Relaxed structures: MnAu2

Films of MnAu2 with (001) faces were cut to different thicknesses. Each has the bulk's composition, and bare surfaces. The in-plane lattice was held at the bulk's, and all atoms relaxed.

MnAu2 (I4/mmm), spin-polarized, relaxed in PBEsol (GPAW):
{"group": "I4/mmm", "cell": {"a": 3.345, "c": 8.698}, "sites": [["Au", "4e", 0, 0, 0.3396], ["Mn", "2a", 0, 0, 0]]}

MnAu2 (I4/mmm), spin-polarized, relaxed in LDA (SIESTA):
{"group": "I4/mmm", "cell": {"a": 3.273, "c": 8.758}, "sites": [["Au", "4e", 0, 0, 0.3408], ["Mn", "2a", 0, 0, 0]]}

The (001) surface of MnAu2 (I4/mmm), 4.3 Å film, spin-polarized, relaxed in PBEsol (GPAW):
3
Lattice="3.3448 0 0 0 3.3448 0 0 0 15.7908" pbc="T T F"
Au 0 0 6.454
Mn 1.672 1.672 7.895
Au 0 0 9.336

The (001) surface of MnAu2 (I4/mmm), 4.3 Å film, spin-polarized, relaxed in LDA (SIESTA):
3
Lattice="3.2732 0 0 0 3.2732 0 0 0 15.7908" pbc="T T F"
Au 0 0 6.452
Mn 1.637 1.637 7.895
Au 0 0 9.339

The (001) surface of MnAu2 (I4/mmm), 8.7 Å film, spin-polarized, relaxed in PBEsol (GPAW):
6
Lattice="3.3448 0 0 0 3.3448 0 0 0 20.14" pbc="T T F"
Au 0 0 6.476
Mn 1.672 1.672 7.834
Au 0 0 9.306
Au 1.672 1.672 10.834
Mn 0 0 12.306
Au 1.672 1.672 13.664

The (001) surface of MnAu2 (I4/mmm), 8.7 Å film, spin-polarized, relaxed in LDA (SIESTA):
6
Lattice="3.2732 0 0 0 3.2732 0 0 0 20.14" pbc="T T F"
Au 0 0 6.44
Mn 1.637 1.637 7.812
Au 0 0 9.278
Au 1.637 1.637 10.862
Mn 0 0 12.328
Au 1.637 1.637 13.7

The (001) surface of MnAu2 (I4/mmm), 13.0 Å film, spin-polarized, relaxed in PBEsol (GPAW):
9
Lattice="3.3448 0 0 0 3.3448 0 0 0 24.4892" pbc="T T F"
Au 0 0 6.489
Mn 1.672 1.672 7.87
Au 0 0 9.298
Au 1.672 1.672 10.843
Mn 0 0 12.245
Au 1.672 1.672 13.646
Au 0 0 15.192
Mn 1.672 1.672 16.62
Au 0 0 18

The (001) surface of MnAu2 (I4/mmm), 13.0 Å film, spin-polarized, relaxed in LDA (SIESTA):
9
Lattice="3.2732 0 0 0 3.2732 0 0 0 24.4892" pbc="T T F"
Au 0 0 6.442
Mn 1.637 1.637 7.832
Au 0 0 9.26
Au 1.637 1.637 10.844
Mn 0 0 12.245
Au 1.637 1.637 13.646
Au 0 0 15.23
Mn 1.637 1.637 16.657
Au 0 0 18.048

The (001) surface of MnAu2 (I4/mmm), 17.4 Å film, spin-polarized, relaxed in PBEsol (GPAW):
12
Lattice="3.3448 0 0 0 3.3448 0 0 0 28.8384" pbc="T T F"
Au 0 0 6.482
Mn 1.672 1.672 7.866
Au 0 0 9.294
Au 1.672 1.672 10.837
Mn 0 0 12.256
Au 1.672 1.672 13.636
Au 0 0 15.203
Mn 1.672 1.672 16.582
Au 0 0 18.001
Au 1.672 1.672 19.544
Mn 0 0 20.972
Au 1.672 1.672 22.356

The (001) surface of MnAu2 (I4/mmm), 17.4 Å film, spin-polarized, relaxed in LDA (SIESTA):
12
Lattice="3.2732 0 0 0 3.2732 0 0 0 28.8384" pbc="T T F"
Au 0 0 6.43
Mn 1.637 1.637 7.819
Au 0 0 9.249
Au 1.637 1.637 10.83
Mn 0 0 12.244
Au 1.637 1.637 13.623
Au 0 0 15.216
Mn 1.637 1.637 16.595
Au 0 0 18.009
Au 1.637 1.637 19.59
Mn 0 0 21.019
Au 1.637 1.637 22.409
